Relaxed structures: Sr3NBi

In Sr3NBi, every Sr atom was replaced by Ca, Ba or Pb. Each began in the structure of Sr3NBi, and the atoms and the lattice relaxed within its symmetry.

Sr3NBi (Pm-3m), relaxed in WC (Quantum ESPRESSO):
{"group": "Pm-3m", "cell": {"a": 5.176}, "sites": [["Bi", "1a", 0, 0, 0], ["N", "1b", 0.5, 0.5, 0.5], ["Sr", "3c", 0, 0.5, 0.5]]}

Ba3NBi (Pm-3m), relaxed in r2SCAN (VASP):
{"group": "Pm-3m", "cell": {"a": 5.543}, "sites": [["Ba", "3c", 0, 0.5, 0.5], ["Bi", "1a", 0, 0, 0], ["N", "1b", 0.5, 0.5, 0.5]]}

Ba3NBi (Pm-3m), relaxed in PBEsol (VASP):
{"group": "Pm-3m", "cell": {"a": 5.468}, "sites": [["Ba", "3c", 0, 0.5, 0.5], ["Bi", "1a", 0, 0, 0], ["N", "1b", 0.5, 0.5, 0.5]]}

Pb3NBi (Pm-3m), unstable to distortion according to a learned potential, relaxed in r2SCAN (VASP):
{"group": "Pm-3m", "cell": {"a": 5.091}, "sites": [["Bi", "1a", 0, 0, 0], ["N", "1b", 0.5, 0.5, 0.5], ["Pb", "3c", 0, 0.5, 0.5]]}

Pb3NBi (Pm-3m), unstable to distortion according to a learned potential, relaxed in WC (Quantum ESPRESSO):
{"group": "Pm-3m", "cell": {"a": 5.032}, "sites": [["Bi", "1a", 0, 0, 0], ["N", "1b", 0.5, 0.5, 0.5], ["Pb", "3c", 0, 0.5, 0.5]]}

Ca3NBi (Pm-3m), held on the lattice of Sr3NBi, relaxed in r2SCAN (VASP):
{"group": "Pm-3m", "cell": {"a": 5.23}, "sites": [["Bi", "1a", 0, 0, 0], ["Ca", "3c", 0, 0.5, 0.5], ["N", "1b", 0.5, 0.5, 0.5]]}

Ca3NBi (Pm-3m), held on the lattice of Sr3NBi, relaxed in PBEsol (VASP):
{"group": "Pm-3m", "cell": {"a": 5.179}, "sites": [["Bi", "1a", 0, 0, 0], ["Ca", "3c", 0, 0.5, 0.5], ["N", "1b", 0.5, 0.5, 0.5]]}
